Relaxed structures: WMo2Al

In WMo2Al, one W atom in 8 was replaced by Mn, Ta or Re. All runs used one cell of 32 atoms, in which the atoms and the lattice relaxed.

Mn substituting for W in WMo2Al (P42/mmc), 1 in 8, relaxed in r2SCAN:
{"group": "I-4m2", "cell": {"a": 9.852, "c": 9.921}, "sites": [["Al", "8i", 0, 0.247, 0.6223], ["Al", "8i", 0, 0.2492, 0.1246], ["Mn", "2b", 0, 0, 0.5], ["Mo", "16j", 0.1246, 0.2503, 0.8741], ["Mo", "16j", 0.1247, 0.25, 0.3745], ["W", "2a", 0, 0, 0], ["W", "2c", 0, 0.5, 0.25], ["W", "2d", 0, 0.5, 0.75], ["W", "4e", 0, 0, 0.2562], ["W", "4f", 0, 0.5, 0.5006]]}

Mn substituting for W in WMo2Al (P42/mmc), 1 in 8, relaxed in PBEsol:
{"group": "I-4m2", "cell": {"a": 9.806, "c": 9.874}, "sites": [["Al", "8i", 0, 0.2471, 0.6223], ["Al", "8i", 0, 0.2492, 0.1247], ["Mn", "2b", 0, 0, 0.5], ["Mo", "16j", 0.1246, 0.2503, 0.8742], ["Mo", "16j", 0.1247, 0.25, 0.3746], ["W", "2a", 0, 0, 0], ["W", "2c", 0, 0.5, 0.25], ["W", "2d", 0, 0.5, 0.75], ["W", "4e", 0, 0, 0.2562], ["W", "4f", 0, 0.5, 0.5005]]}

Mn substituting for W in WMo2Al (P42/mmc), 1 in 8, relaxed in HSE06:
{"group": "I-4m2", "cell": {"a": 9.806, "c": 9.885}, "sites": [["Al", "8i", 0, 0.2462, 0.6217], ["Al", "8i", 0, 0.249, 0.1243], ["Mn", "2b", 0, 0, 0.5], ["Mo", "16j", 0.1246, 0.2505, 0.874], ["Mo", "16j", 0.1249, 0.25, 0.3742], ["W", "2a", 0, 0, 0], ["W", "2c", 0, 0.5, 0.25], ["W", "2d", 0, 0.5, 0.75], ["W", "4e", 0, 0, 0.2566], ["W", "4f", 0, 0.5, 0.5006]]}

Ta substituting for W in WMo2Al (P42/mmc), 1 in 8, relaxed in r2SCAN:
{"group": "I-4m2", "cell": {"a": 9.883, "c": 10.014}, "sites": [["Al", "8i", 0, 0.2501, 0.125], ["Al", "8i", 0, 0.251, 0.6258], ["Mo", "16j", 0.1248, 0.2499, 0.8753], ["Mo", "16j", 0.125, 0.2506, 0.3748], ["Ta", "2b", 0, 0, 0.5], ["W", "2a", 0, 0, 0], ["W", "2c", 0, 0.5, 0.25], ["W", "2d", 0, 0.5, 0.75], ["W", "4e", 0, 0, 0.2482], ["W", "4f", 0, 0.5, 0.0003]]}

Ta substituting for W in WMo2Al (P42/mmc), 1 in 8, relaxed in PBEsol:
{"group": "I-4m2", "cell": {"a": 9.837, "c": 9.963}, "sites": [["Al", "8i", 0, 0.25, 0.125], ["Al", "8i", 0, 0.2509, 0.6258], ["Mo", "16j", 0.1249, 0.25, 0.8753], ["Mo", "16j", 0.125, 0.2507, 0.3747], ["Ta", "2b", 0, 0, 0.5], ["W", "2a", 0, 0, 0], ["W", "2c", 0, 0.5, 0.25], ["W", "2d", 0, 0.5, 0.75], ["W", "4e", 0, 0, 0.2485], ["W", "4f", 0, 0.5, 0.0003]]}

Ta substituting for W in WMo2Al (P42/mmc), 1 in 8, relaxed in HSE06:
{"group": "I-4m2", "cell": {"a": 9.838, "c": 9.982}, "sites": [["Al", "8i", 0, 0.2501, 0.1251], ["Al", "8i", 0, 0.251, 0.6258], ["Mo", "16j", 0.1249, 0.2499, 0.8754], ["Mo", "16j", 0.1251, 0.2507, 0.3748], ["Ta", "2b", 0, 0, 0.5], ["W", "2a", 0, 0, 0], ["W", "2c", 0, 0.5, 0.25], ["W", "2d", 0, 0.5, 0.75], ["W", "4e", 0, 0, 0.2481], ["W", "4f", 0, 0.5, 0.0003]]}

Re substituting for W in WMo2Al (P42/mmc), 1 in 8, relaxed in r2SCAN:
{"group": "I-4m2", "cell": {"a": 9.858, "c": 9.984}, "sites": [["Al", "8i", 0, 0.2492, 0.6242], ["Al", "8i", 0, 0.2499, 0.1248], ["Mo", "16j", 0.1247, 0.2501, 0.8747], ["Mo", "16j", 0.1248, 0.2501, 0.3748], ["Re", "2b", 0, 0, 0.5], ["W", "2a", 0, 0, 0], ["W", "2c", 0, 0.5, 0.25], ["W", "2d", 0, 0.5, 0.75], ["W", "4e", 0, 0, 0.2507], ["W", "4f", 0, 0.5, 0.5003]]}

Re substituting for W in WMo2Al (P42/mmc), 1 in 8, relaxed in PBEsol:
{"group": "I-4m2", "cell": {"a": 9.811, "c": 9.94}, "sites": [["Al", "8i", 0, 0.2493, 0.6243], ["Al", "8i", 0, 0.2499, 0.1248], ["Mo", "16j", 0.1248, 0.2501, 0.8747], ["Mo", "16j", 0.1248, 0.25, 0.3748], ["Re", "2b", 0, 0, 0.5], ["W", "2a", 0, 0, 0], ["W", "2c", 0, 0.5, 0.25], ["W", "2d", 0, 0.5, 0.75], ["W", "4e", 0, 0, 0.2506], ["W", "4f", 0, 0.5, 0.5003]]}

Re substituting for W in WMo2Al (P42/mmc), 1 in 8, relaxed in HSE06:
{"group": "I-4m2", "cell": {"a": 9.815, "c": 9.946}, "sites": [["Al", "8i", 0, 0.2492, 0.6242], ["Al", "8i", 0, 0.2499, 0.1248], ["Mo", "16j", 0.1248, 0.2502, 0.8746], ["Mo", "16j", 0.1248, 0.2501, 0.3748], ["Re", "2b", 0, 0, 0.5], ["W", "2a", 0, 0, 0], ["W", "2c", 0, 0.5, 0.25], ["W", "2d", 0, 0.5, 0.75], ["W", "4e", 0, 0, 0.2508], ["W", "4f", 0, 0.5, 0.5003]]}
